Relaxed structures: CdGeO3

Films of CdGeO3 with (001) faces were cut to different thicknesses. Each has the bulk's composition, and bare surfaces. The in-plane lattice was held at the bulk's, and all atoms relaxed.

CdGeO3 (C2/c), relaxed in r2SCAN:
{"group": "C2/c", "cell": {"a": 10.215, "b": 9.681, "c": 5.389, "beta": 102.16}, "sites": [["Cd", "4e", 0, 0.096, 0.75], ["Cd", "4e", 0, 0.2886, 0.25], ["Ge", "8f", 0.2045, 0.4107, 0.7756], ["O", "8f", 0.1217, 0.0934, 0.1531], ["O", "8f", 0.1244, 0.2671, 0.6303], ["O", "8f", 0.1472, 0.4468, 0.0634]]}

CdGeO3 (C2/c), relaxed in PBEsol:
{"group": "C2/c", "cell": {"a": 10.199, "b": 9.677, "c": 5.396, "beta": 102.38}, "sites": [["Cd", "4e", 0, 0.0963, 0.75], ["Cd", "4e", 0, 0.2878, 0.25], ["Ge", "8f", 0.2042, 0.4108, 0.7752], ["O", "8f", 0.1205, 0.0929, 0.1522], ["O", "8f", 0.1243, 0.266, 0.6277], ["O", "8f", 0.146, 0.4452, 0.0639]]}

CdGeO3 (C2/c), relaxed in HSE06:
{"group": "C2/c", "cell": {"a": 10.255, "b": 9.752, "c": 5.418, "beta": 103.15}, "sites": [["Cd", "4e", 0, 0.0973, 0.75], ["Cd", "4e", 0, 0.2849, 0.25], ["Ge", "8f", 0.2046, 0.4119, 0.7729], ["O", "8f", 0.1217, 0.0925, 0.1523], ["O", "8f", 0.1233, 0.2689, 0.6299], ["O", "8f", 0.1487, 0.4486, 0.057]]}

The (001) surface of CdGeO3 (C2/c), 5.3 Å film, relaxed in r2SCAN:
20
Lattice="7.0372 -0.003 0 -0.3721 7.0273 0 0 0 17.5968" pbc="T T F"
O 3.051 3.094 6.631
O 5.927 2.279 6.971
Cd 5.543 6.989 7.127
O 0.967 0.471 7.281
Ge 4.56 3.322 7.412
Cd 1.047 2.818 7.452
O 3.829 0.309 7.811
O 5.143 4.944 7.799
Ge 1.823 6.683 8.142
O 1.565 4.997 8.394
O 4.26 2.825 9.203
Ge 4.002 1.138 9.455
O 2.368 0.486 9.786
O 0.682 2.878 9.798
Cd 4.778 5.003 10.145
Ge 1.265 4.5 10.185
O 5.23 0.323 10.316
Cd 0.282 0.832 10.469
O -0.102 5.542 10.626
O 2.774 4.727 10.966

The (001) surface of CdGeO3 (C2/c), 5.3 Å film, relaxed in PBEsol:
20
Lattice="7.0297 -0.0001 0 -0.3687 7.02 0 0 0 17.5968" pbc="T T F"
O 3.054 3.074 6.62
O 5.944 2.272 6.988
O 0.986 0.463 7.212
Cd 5.561 6.982 7.151
Ge 4.56 3.315 7.426
Cd 1.067 2.796 7.455
O 3.847 0.32 7.816
O 5.134 4.952 7.818
Ge 1.83 6.673 8.122
O 1.569 4.975 8.368
O 4.253 2.841 9.229
Ge 3.992 1.143 9.474
O 2.344 0.476 9.781
O 0.688 2.864 9.779
Cd 4.755 5.02 10.142
Ge 1.262 4.501 10.171
O 5.205 0.333 10.385
Cd 0.261 0.834 10.446
O -0.122 5.544 10.609
O 2.768 4.742 10.977

The (001) surface of CdGeO3 (C2/c), 5.3 Å film, relaxed in HSE06:
20
Lattice="7.0765 0.0089 0 -0.3622 7.0672 0 0 0 17.5968" pbc="T T F"
O 3.063 3.113 6.654
O 5.95 2.307 6.97
Cd 5.573 7.028 7.133
O 0.942 0.473 7.341
Cd 1.05 2.827 7.45
Ge 4.582 3.345 7.415
O 3.831 0.309 7.805
O 5.149 4.973 7.793
Ge 1.84 6.73 8.159
O 1.576 5.047 8.4
O 4.294 2.829 9.197
Ge 4.031 1.146 9.438
O 2.402 0.5 9.792
O 0.722 2.903 9.804
Cd 4.821 5.049 10.147
Ge 1.289 4.531 10.182
O 5.291 0.336 10.255
Cd 0.298 0.848 10.464
O -0.079 5.57 10.627
O 2.807 4.763 10.943

The (001) surface of CdGeO3 (C2/c), 7.9 Å film, relaxed in r2SCAN:
30
Lattice="7.0372 -0.003 0 -0.3721 7.0273 0 0 0 20.2322" pbc="T T F"
O 3.511 2.392 6.709
O 1.312 0.089 6.926
O 5.822 4.365 6.875
Cd 1.427 2.395 7.228
Cd 5.837 6.466 7.322
Ge 4.963 2.995 7.449
O 6.322 1.802 7.775
O 3.72 6.383 8.099
Ge 2.03 6.537 8.091
O 1.495 4.848 8.636
O 4.326 3.277 9.163
O 2.218 1.142 9.364
O 6.304 6.073 9.62
Cd -0.045 1.215 10.116
Ge 3.658 1.937 10.115
Ge 0.482 4.95 10.117
Cd 4.052 5.533 10.116
O 4.846 0.782 10.612
O 6.801 3.467 10.869
O 1.786 5.687 11.069
O 3.503 2.943 11.596
Ge 5.162 3.566 12.141
O 4.919 5.245 12.134
O 0.58 0.576 12.457
Ge 1.471 6.31 12.784
Cd 5.262 0.337 12.91
Cd 1.057 2.747 13.004
O 5.797 2.508 13.307
O 3.165 0.211 13.358
O 0.945 4.828 13.523

The (001) surface of CdGeO3 (C2/c), 7.9 Å film, relaxed in PBEsol:
30
Lattice="7.0297 -0.0001 0 -0.3687 7.02 0 0 0 20.2322" pbc="T T F"
O 3.504 2.372 6.712
O 5.812 4.376 6.847
O 1.31 0.078 6.91
Cd 1.435 2.373 7.243
Cd 5.847 6.458 7.334
Ge 4.958 3.005 7.447
O 6.332 1.805 7.769
O 3.731 6.373 8.108
Ge 2.03 6.523 8.097
O 1.496 4.817 8.625
O 4.329 3.297 9.174
O 2.2 1.144 9.36
O 6.3 6.079 9.619
Cd -0.041 1.217 10.116
Ge 3.649 1.941 10.116
Ge 0.489 4.94 10.116
Cd 4.055 5.534 10.116
O 4.851 0.785 10.613
O 6.798 3.451 10.872
O 1.807 5.69 11.058
O 3.473 2.941 11.607
Ge 5.149 3.563 12.135
O 4.91 5.254 12.125
O 0.581 0.592 12.463
Ge 1.483 6.302 12.785
Cd 5.253 0.351 12.898
Cd 1.036 2.751 12.989
O 5.781 2.506 13.322
O 3.176 0.207 13.386
O 0.927 4.818 13.52

The (001) surface of CdGeO3 (C2/c), 10.5 Å film, relaxed in r2SCAN:
40
Lattice="7.0372 -0.003 0 -0.3721 7.0273 0 0 0 22.8676" pbc="T T F"
O 3.887 2.414 6.66
O 1.435 6.963 6.792
O 6.314 4.238 6.928
Cd 1.786 2.242 7.079
Cd 6.349 6.362 7.255
Ge 5.364 2.898 7.428
O 6.717 1.682 7.677
O 4.256 6.453 7.992
Ge 2.558 6.615 8.041
O 2.207 5.076 8.937
O 2.554 1.069 9.16
O 4.787 3.11 9.183
O -0.31 6.12 9.593
Cd 0.057 1.379 9.975
Cd 4.601 5.376 9.97
Ge 3.874 1.863 10.069
Ge 0.94 5.056 10.18
O 4.968 0.675 10.682
O 0.364 3.513 10.699
O 3.135 2.806 11.347
O 1.849 5.813 11.521
O 0.389 0.917 12.186
O 4.62 5.106 12.169
Ge 4.045 3.562 12.688
Ge 1.11 6.756 12.798
Cd 5.3 0.213 12.892
Cd 0.384 3.243 12.898
O 5.295 2.498 13.275
O 2.803 0.522 13.708
O 0.198 5.509 13.684
O 2.777 3.543 13.93
Ge 2.426 2.003 14.826
O 0.728 2.166 14.875
O 5.305 6.933 15.191
Ge 6.658 5.717 15.44
Cd 5.673 2.254 15.612
Cd 3.199 6.377 15.788
O 5.707 4.377 15.94
O 3.549 1.656 16.075
O 1.098 6.205 16.207

The (001) surface of CdGeO3 (C2/c), 10.5 Å film, relaxed in PBEsol:
40
Lattice="7.0297 -0.0001 0 -0.3687 7.02 0 0 0 22.8676" pbc="T T F"
O 3.882 2.369 6.645
O 1.439 6.929 6.781
O 6.305 4.23 6.877
Cd 1.797 2.203 7.083
Cd 6.362 6.333 7.268
Ge 5.358 2.892 7.414
O 6.732 1.674 7.676
O 4.274 6.442 8.008
Ge 2.564 6.594 8.047
O 2.225 5.04 8.941
O 2.539 1.063 9.165
O 4.789 3.125 9.178
O -0.304 6.11 9.586
Cd 0.06 1.37 9.971
Cd 4.606 5.375 9.973
Ge 3.876 1.865 10.065
Ge 0.949 5.038 10.189
O 4.981 0.676 10.685
O 0.353 3.492 10.713
O 3.114 2.813 11.338
O 1.869 5.799 11.529
O 0.371 0.916 12.182
O 4.63 5.12 12.155
Ge 4.034 3.574 12.679
Ge 1.107 6.747 12.802
Cd 5.291 0.222 12.896
Cd 0.377 3.237 12.895
O 5.287 2.502 13.282
O 2.813 0.529 13.702
O 0.194 5.487 13.69
O 2.758 3.572 13.926
Ge 2.419 2.018 14.821
O 0.709 2.17 14.86
O 5.281 6.938 15.191
Ge 6.655 5.72 15.453
Cd 5.651 2.279 15.599
Cd 3.187 6.409 15.784
O 5.708 4.382 15.99
O 3.544 1.683 16.087
O 1.101 6.243 16.223

The (001) surface of CdGeO3 (C2/c), 10.5 Å film, relaxed in HSE06:
40
Lattice="7.0765 0.0089 0 -0.3622 7.0672 0 0 0 22.8676" pbc="T T F"
O 3.952 2.368 6.629
O 1.482 6.933 6.821
O 6.298 4.262 6.861
Cd 1.857 2.145 7.006
Cd 6.411 6.363 7.246
Ge 5.424 2.888 7.382
O 6.802 1.699 7.641
O 4.311 6.452 8.005
Ge 2.615 6.621 8.071
O 2.259 5.118 9
O 2.623 1.059 9.14
O 4.856 3.093 9.138
O -0.27 6.142 9.589
Cd 0.06 1.386 9.97
Ge 3.938 1.867 10.036
Cd 4.695 5.396 9.964
Ge 0.971 5.089 10.212
O 5.024 0.691 10.679
O 0.386 3.544 10.715
O 3.201 2.828 11.294
O 1.826 5.848 11.574
O 0.366 0.918 12.189
O 4.642 5.133 12.152
Ge 4.056 3.588 12.656
Ge 1.089 6.81 12.831
Cd 5.329 0.224 12.897
Cd 0.333 3.281 12.904
O 5.298 2.535 13.279
O 2.766 0.551 13.727
O 0.171 5.584 13.73
O 2.768 3.559 13.867
Ge 2.412 2.056 14.797
O 0.717 2.225 14.863
O 5.302 6.987 15.227
Ge 6.68 5.798 15.485
Cd 5.692 2.323 15.622
Cd 3.171 6.532 15.862
O 3.545 1.744 16.046
O 5.806 4.424 16.007
O 1.075 6.309 16.238
